Ba3Re2NiO9 (P63/mmc)

The starting structure is that of Ba3Ru2NiO9 (P63/mmc), with Ru replaced by Re.

VASP relaxed the atoms and the lattice in PBE+U, with PBE PAW potentials (O, Ni_pv, Ba_sv_GW, Re), a 520 eV cutoff, Gaussian smearing of 0.05 eV, U = 6.2 eV on Ni d and 5×5×2 k-points along the computed cell's own vectors. r2SCAN was run once at that geometry, with no U, from the same starting spins. The spins are collinear and spin–orbit coupling is left out, so no moment has an orbital part. An atom's moment is the part within a sphere round it, so the atoms' moments needn't add up to the cell's. In a test, such moments on V to Ni lay typically 0.2 to 0.4 μB from measured ordered moments. In a test, a search of spin orders like the one below ended with antiparallel spins for three in four known antiferromagnets, and with parallel ones for seven in eight ferromagnets.

Computing times, on virtual CPUs of a shared server
Method | k-points | Work | Runs | Total CPU time
PBE+U (VASP) | 5×5×2 | 1 cell of 30 atoms, relaxed | 7 | 27 h
r2SCAN (VASP) | 5×5×2 | 1 cell of 30 atoms, fixed geometry | 1 | 11 h
A total includes any relaxation, mostly from another method's geometry, and further runs for band edges, spin states, other properties or references, whose cells and meshes can differ.

In a metal, r2SCAN tends to overstate moments. The PBE+U formation energy is against the pure elements, each relaxed by the same method but with no U on Ni. It includes the fitted corrections of Wang et al. (2021) that the Materials Project uses: −0.687 eV for each O and −2.541 eV for each Ni. In a test on known compounds, such values lay typically 0.05 eV per atom from measured enthalpies, and over 0.18 in one case of ten. It doesn't show whether the crystal is stable against other compounds.

Property | Method and value
Net spin moment of the 30-atom cell | PBE+U gives 8.00 μB, r2SCAN gives 8.00 μB
Formation energy | PBE+U gives −2.462 eV/atom
Volume | PBE+U gives 13.91 Å³ per atom

In PBE+U the state given has parallel spins, and no gap or one of under 0.1 eV. Its spins started with sizes of 3 μB on Ni and 1 μB on Re. The crystal was first relaxed from a start with parallel spins, and two other patterns of signs were then tried at that geometry. The first state is the one given. The nearest other had antiparallel spins that don't cancel, with a net moment of 4.00 μB for this cell, and lay 6 meV per atom of Ni or Re above it. So small a difference leaves the true order open. The relaxation kept the symmetry of the atoms and their starting spins. Any distortions of under 0.02 Å were then averaged out.

The crystal is hexagonal (P63/mmc). Its 30-atom cell in JSON:
{"lattice_angstrom": [[5.8561, 0.0, 0.0], [-2.9281, 5.0716, 0.0], [0.0, 0.0, 14.048]], "species": ["O", "O", "O", "O", "O", "O", "O", "O", "O", "O", "O", "O", "O", "O", "O", "O", "O", "O", "Ni", "Ni", "Ba", "Ba", "Ba", "Ba", "Ba", "Ba", "Re", "Re", "Re", "Re"], "fractional": [[0.1719, 0.3437, 0.9144], [0.6563, 0.8281, 0.9144], [0.1719, 0.8281, 0.9144], [0.8281, 0.1719, 0.4144], [0.3437, 0.1719, 0.0856], [0.8281, 0.6563, 0.4144], [0.3437, 0.1719, 0.4144], [0.1719, 0.3437, 0.5856], [0.1719, 0.8281, 0.5856], [0.8281, 0.1719, 0.0856], [0.8281, 0.6563, 0.0856], [0.6563, 0.8281, 0.5856], [0.0124, 0.5062, 0.75], [0.5062, 0.0124, 0.25], [0.5062, 0.4938, 0.25], [0.4938, 0.5062, 0.75], [0.4938, 0.9876, 0.75], [0.9876, 0.4938, 0.25], [0.0, 0.0, 0.0], [0.0, 0.0, 0.5], [0.6667, 0.3333, 0.9103], [0.3333, 0.6667, 0.4103], [0.3333, 0.6667, 0.0897], [0.6667, 0.3333, 0.5897], [0.0, 0.0, 0.25], [0.0, 0.0, 0.75], [0.6667, 0.3333, 0.1598], [0.3333, 0.6667, 0.6598], [0.3333, 0.6667, 0.8402], [0.6667, 0.3333, 0.3402]]}

Spin moments in μB, in the same order of atoms:
PBE+U: 0.06 0.06 0.06 0.06 0.06 0.06 0.06 0.06 0.06 0.06 0.06 0.06 0.03 0.03 0.03 0.03 0.03 0.03 1.82 1.82 0.01 0.01 0.01 0.01 0.00 0.00 0.78 0.78 0.78 0.78
r2SCAN: 0.07 0.07 0.07 0.07 0.07 0.07 0.07 0.07 0.07 0.07 0.07 0.07 0.02 0.02 0.02 0.02 0.02 0.02 1.73 1.73 0.00 0.00 0.00 0.00 0.00 0.00 0.86 0.86 0.86 0.86